Computed properties of NiCuZnAl (P4mm)

This crystal was built from PdCuZnAl (P4mm) by replacing Pd by Ni.

How was it computed?
Structure relaxed by r2SCAN in our DFT code. Relaxed separately: PBEsol (our DFT code).

Computing times, on virtual CPUs of a shared AMD EPYC server
Method | k-points | One run
r2SCAN (our DFT code) | 13×13×7 | 44 s on 1 CPU
PBEsol (our DFT code) | 13×13×7 | 34 s on 1 CPU
MS-PBEl (VASP) | 13×13×7 | not given
SCAN (VASP) | 13×13×7 | not given
HSE06 (our DFT code) | 11×11×6 | 56 s on 4 CPUs
HISS+SOC (our DFT code) | 11×11×6 | 2.9 min on 12 CPUs
One run is the wall time to compute the 4-atom cell from scratch, at fixed geometry with those k-points, plus any analysis of its bands, orbitals and charges, which differs between methods.

The properties listed below are for a state with no moment on Ni. The plasma energy is the unscreened one, from the bands' slopes on the Fermi surface, which was sampled on a fine grid of its own, and not on the k-mesh. It is not the plasmon's energy, which is shifted by transitions between bands. Among metals that have been measured, Drude fits to optical data mostly come within 10% of such values for simple and noble metals. They are up to about 40% lower for transition metals and their compounds, and lower still for strongly correlated ones. The mean over directions is a root mean square. The resistivity is only the part that phonons cause in a perfect, ordered crystal, by the Boltzmann equation with harmonic phonons and no thermal expansion. In tests, half of 74 compounds measured 1.1 to 2 times r2SCAN's value, or 1.2 to 2.1 times PBEsol's, in part from their defects. A quarter measured more, carbides often several times as much, and a few about a third less than was computed. The mean over directions is the inverse of the mean conductivity, and is near a polycrystal's value.

Where are the atoms?
data_NiCuZnAl
_symmetry_space_group_name_H-M 'P4mm'
_symmetry_Int_Tables_number 99
_cell_length_a 2.892
_cell_length_b 2.892
_cell_length_c 5.807
_cell_angle_alpha 90
_cell_angle_beta 90
_cell_angle_gamma 90
loop_
_atom_site_label
_atom_site_fract_x
_atom_site_fract_y
_atom_site_fract_z
Al1 0.5 0.5 0.2243
Cu1 0 0 0.4872
Zn1 0.5 0.5 0.7452
Ni1 0 0 0.9962

What is known of its stability?
At 0 K, r2SCAN finds no imaginary vibration in a supercell of 128 atoms.

What does the calculation predict?
Method | Formation energy (eV/atom) | Volume per atom (Å³) | Resistivity from phonons at 300 K (mean over directions), in μΩ cm | Drude plasma energy (mean over directions), in eV
r2SCAN | −0.333 | 12.15 | 5.92 | 7.63
PBEsol | −0.333 | 12.07 | 6.22 | 7.54

It has no band gap in r2SCAN. It has none in HSE06 or HISS+SOC either. RPA@r2SCAN in the program VASP has no result, as it didn't converge within the allowed steps.